Relaxed structures: Ag3Cu3Sn2

Biaxial strain was applied to Ag3Cu3Sn2 in the (001) plane. Positive strain is tensile. Indices refer to the conventional cell of the ordered crystal (Pm). The atoms and the rest of the lattice relaxed, so that the only stress is the imposed one.

Ag3Cu3Sn2 (Pm), -1% biaxial strain in the (001) plane, relaxed in PBE (VASP):
{"group": "Pm", "cell": {"a": 4.892, "b": 4.474, "c": 6.257, "beta": 91.11}, "sites": [["Ag", "1a", 0.2988, 0, 0.491], ["Ag", "1a", 0.8091, 0, 0.762], ["Ag", "1b", 0.1821, 0.5, 0.7655], ["Cu", "1a", 0.8487, 0, 0.2244], ["Cu", "1b", 0.1493, 0.5, 0.2304], ["Cu", "1b", 0.6791, 0.5, 0.0275], ["Sn", "1a", 0.3405, 0, 0.0274], ["Sn", "1b", 0.6924, 0.5, 0.4719]]}

Ag3Cu3Sn2 (Pm), +1% biaxial strain in the (001) plane, relaxed in PBE (VASP):
{"group": "Pm", "cell": {"a": 4.991, "b": 4.564, "c": 6.044, "beta": 91.28}, "sites": [["Ag", "1a", 0.3022, 0, 0.4967], ["Ag", "1a", 0.8156, 0, 0.7579], ["Ag", "1b", 0.1741, 0.5, 0.7664], ["Cu", "1a", 0.8528, 0, 0.2285], ["Cu", "1b", 0.1446, 0.5, 0.2354], ["Cu", "1b", 0.6824, 0.5, 0.017], ["Sn", "1a", 0.3459, 0, 0.0256], ["Sn", "1b", 0.6824, 0.5, 0.4725]]}

Ag3Cu3Sn2 (Pm), +2% biaxial strain in the (001) plane, relaxed in PBE (VASP):
{"group": "Pm", "cell": {"a": 5.04, "b": 4.609, "c": 5.938, "beta": 91.42}, "sites": [["Ag", "1a", 0.3039, 0, 0.4994], ["Ag", "1a", 0.8188, 0, 0.7562], ["Ag", "1b", 0.1711, 0.5, 0.7659], ["Cu", "1a", 0.8537, 0, 0.2318], ["Cu", "1b", 0.1427, 0.5, 0.2379], ["Cu", "1b", 0.6842, 0.5, 0.0114], ["Sn", "1a", 0.3479, 0, 0.0244], ["Sn", "1b", 0.6778, 0.5, 0.4729]]}

Ag3Cu3Sn2 (Pm), +2% biaxial strain in the (001) plane, other dimensions held, relaxed in PBE (VASP):
{"group": "Pm", "cell": {"a": 5.04, "b": 4.609, "c": 6.148, "beta": 91.23}, "sites": [["Ag", "1a", 0.2991, 0, 0.4965], ["Ag", "1a", 0.8146, 0, 0.7581], ["Ag", "1b", 0.1729, 0.5, 0.7682], ["Cu", "1a", 0.856, 0, 0.2242], ["Cu", "1b", 0.1431, 0.5, 0.2323], ["Cu", "1b", 0.6819, 0.5, 0.0217], ["Sn", "1a", 0.348, 0, 0.0268], ["Sn", "1b", 0.6844, 0.5, 0.4722]]}
